Computed properties of InAl5N4P2 (Cm)

InAl5N4P2 was modelled from InGa5N4P2 (Cm; itself made from GaN by substitution) by replacing Ga by Al.

We optimised the atoms and lattice with plane-wave PBE, keeping the symmetry. We then ran the hybrid HSE03 and r2SCAN on the result. For comparison we relaxed it with the machine-learned potential PET-MAD-S 1.6+D3(BJ).

Computing times, on virtual CPUs of a shared Intel Xeon (Granite Rapids) server
Method | k-points | One run
PBE | 7×5×7 | 2.2 min on 1 CPU
r2SCAN | 7×5×7 | 62 s on 1 CPU
HSE03 | 4×3×4 | 3.3 min on 2 CPUs
PET-MAD-S 1.6+D3(BJ) | n/a | 1 s on 1 CPU
One run is the wall time to compute the 12-atom cell from scratch, at fixed geometry with those k-points, plus any analysis of its bands, orbitals and charges, which differs between methods.

The formation energy's elemental references include orthorhombic P.

data_InAl5N4P2
_symmetry_space_group_name_H-M 'Cm'
_symmetry_Int_Tables_number 8
_cell_length_a 18.248
_cell_length_b 3.425
_cell_length_c 5.527
_cell_angle_alpha 90
_cell_angle_beta 90.78
_cell_angle_gamma 90
loop_
_atom_site_label
_atom_site_fract_x
_atom_site_fract_y
_atom_site_fract_z
N1 0.5497 0 0.1295
N2 0.2064 0 0.1366
N3 0.9076 0 0.1188
N4 0.4461 0 0.615
P1 0.1045 0 0.6405
P2 0.7889 0 0.5985
Al1 0.5402 0 0.473
Al2 0.1027 0 0.0629
Al3 0.2169 0 0.4706
Al4 0.9091 0 0.4752
Al5 0.4501 0 0.9842
In1 0.7778 0 0.0451

In has 3 N at 2.21 to 2.40 and 1 P at 2.48 Å.

At 0 K, PET-MAD-S 1.6+D3(BJ) finds no imaginary vibration in a supercell of 48 atoms.

Band gap (eV): PBE gives 0.00, HSE03 gives 0.48, r2SCAN gives 0.19
Formation energy (eV/atom): PBE gives −0.695, PET-MAD-S 1.6+D3(BJ) gives −0.908
Volume per atom (Å³): PBE gives 14.39, PET-MAD-S 1.6+D3(BJ) gives 13.92
Bulk modulus (GPa): PET-MAD-S 1.6+D3(BJ) gives 140

It has no band gap in PBE.